Crystal record: Ba2AgAuPb12 (I4/mmm)

This crystal was modelled from BaAgIn6 (P4/mmm) by replacing In by Pb, then replacing 50% of the Ag by Au in an ordered pattern.

r2SCAN: meta-GGA DFT (VASP), gave the structure
PBEsol: plane-wave DFT (VASP), relaxed for itself
PET-OMAD-S: machine-learned potential, relaxed for itself

Computing times, on virtual CPUs of a shared Intel Xeon server
Method | k-points | One run
r2SCAN (VASP) | 5×5×5 | not given
r2SCAN (GPAW) | 5×5×5 | 46 min on 8 CPUs
PBEsol (VASP) | 5×5×5 | not given
PET-OMAD-S | n/a | under 1 s on 1 CPU
One run is the wall time to compute the 16-atom cell from scratch, at fixed geometry with those k-points, plus any analysis of its bands, orbitals and charges, which differs between methods.

The density of states is a broadened average over interpolated bands, and can be 20% or more from the value at the Fermi level itself.

data_Ba2AgAuPb12
_symmetry_space_group_name_H-M 'I4/mmm'
_symmetry_Int_Tables_number 139
_cell_length_a 7.116
_cell_length_b 7.116
_cell_length_c 21.253
_cell_angle_alpha 90
_cell_angle_beta 90
_cell_angle_gamma 90
loop_
_atom_site_label
_atom_site_fract_x
_atom_site_fract_y
_atom_site_fract_z
Au1 0 0 0
Ag1 0 0 0.5
Pb1 0 0.5 0.1756
Pb2 0.2479 0.2479 0.0817
Ba1 0 0 0.2486

Formation energy (eV/atom): r2SCAN gives −0.254, PBEsol gives −0.181, PET-OMAD-S gives −0.160
Volume per atom (Å³): r2SCAN gives 33.63, PBEsol gives 32.48, PET-OMAD-S gives 32.50
Bulk modulus (GPa): PET-OMAD-S gives 35
Density of states within 0.4 eV of E_F (states/eV per atom): r2SCAN gives 0.37, PBEsol gives 0.40

It has no band gap in r2SCAN.

At 0 K, PET-OMAD-S finds no imaginary vibration in a supercell of 64 atoms.